Relaxed structures: FeCoNi2

Biaxial strain was applied to FeCoNi2 in the (001) plane. Positive strain is tensile. Indices refer to the conventional cell of the ordered crystal (Pmmm). On the tetragonal axes of the simpler crystal in which Fe and Co aren't told apart, (001) is of the type {100}. The atoms and the rest of the lattice relaxed, so that the only stress is the imposed one.

FeCoNi2 (Pmmm), -1% biaxial strain in the (001) plane, spin-polarized, relaxed in PBEsol (VASP):
{"group": "Pmmm", "cell": {"a": 2.416, "b": 3.514, "c": 4.918}, "sites": [["Co", "1a", 0, 0, 0], ["Fe", "1c", 0, 0, 0.5], ["Ni", "2t", 0.5, 0.5, 0.2459]]}

FeCoNi2 (Pmmm), -2% biaxial strain in the (001) plane, spin-polarized, relaxed in PBEsol (VASP):
{"group": "Pmmm", "cell": {"a": 2.392, "b": 3.479, "c": 4.953}, "sites": [["Co", "1a", 0, 0, 0], ["Fe", "1c", 0, 0, 0.5], ["Ni", "2t", 0.5, 0.5, 0.2459]]}

FeCoNi2 (Pmmm), -3% biaxial strain in the (001) plane, spin-polarized, relaxed in PBEsol (VASP):
{"group": "Pmmm", "cell": {"a": 2.367, "b": 3.443, "c": 4.993}, "sites": [["Co", "1a", 0, 0, 0], ["Fe", "1c", 0, 0, 0.5], ["Ni", "2t", 0.5, 0.5, 0.2459]]}

FeCoNi2 (Pmmm), -3% biaxial strain in the (001) plane, other dimensions held, spin-polarized, relaxed in PBEsol (VASP):
{"group": "Pmmm", "cell": {"a": 2.367, "b": 3.443, "c": 4.889}, "sites": [["Co", "1a", 0, 0, 0], ["Fe", "1c", 0, 0, 0.5], ["Ni", "2t", 0.5, 0.5, 0.2463]]}
